TlBiCr2O6 (Pmm2)

This crystal was modelled from TlBiMo2O6 (Pmm2; itself made from PbVO3 by substitution) by replacing Mo by Cr.

Structure relaxed by r2SCAN in the program VASP. Relaxed separately: PBEsol (VASP) and the machine-learned potential PET-OMat-S.

Computing times, on virtual CPUs of a shared Intel Xeon server
Method | k-points | One run
r2SCAN (VASP) | 7×4×8 | not given
r2SCAN (GPAW) | 7×4×8 | 8.9 min on 8 CPUs
PBEsol (VASP) | 7×4×8 | not given
TPSS (VASP) | 7×4×8 | not given
HSE06 (VASP) | 4×2×4 | not given
PET-OMat-S | n/a | under 1 s on 1 CPU
One run is the wall time to compute the 10-atom cell from scratch, at fixed geometry with those k-points, plus any analysis of its bands, orbitals and charges, which differs between methods.

The cell's proportions changed by 41% as it relaxed. r2SCAN tends to overstate a metal's moments. The density of states is a broadened average over interpolated bands, and can be 20% or more from the value at the Fermi level itself. Bulk TlBiCr2O6 was computed with parallel spins. At its relaxed geometry under PBEsol, one antiparallel start ends about 120 meV per magnetic atom higher, and no other order was tried.

The crystal is orthorhombic (Pmm2). Its primitive cell in extended XYZ format, in Å:
10
Lattice="0 0 3.5891 -7.6068 0 0 0 -4.7401 0" pbc="T T T"
O -6.022 -3.733 0
O -5.767 -1.41 1.795
O 0 -1.396 0
O -1.585 -3.733 0
O -1.84 -1.41 1.795
O -3.803 -2.068 0
Cr -5.669 -2.022 0
Cr -1.937 -2.022 0
Tl -3.803 -4.308 1.795
Bi 0 -4.712 1.795

Property | r2SCAN | PBEsol | PET-OMat-S
Formation energy (eV/atom) | −1.643 | −1.540 | n/a
Spin moment per atom (μB) | 0.40 | 0.40 | n/a
Volume per atom (Å³) | 12.94 | 12.73 | 13.59
Bulk modulus (GPa) | n/a | n/a | 64
Density of states at E_F (states/eV per atom) | 0.34 | 0.45 | n/a

It has no band gap in r2SCAN, and the states at the Fermi level are mainly Cr d and O p.

At 0 K, PET-OMat-S finds it unstable, with imaginary vibration in a supercell of 40 atoms (down to 141i cm⁻¹).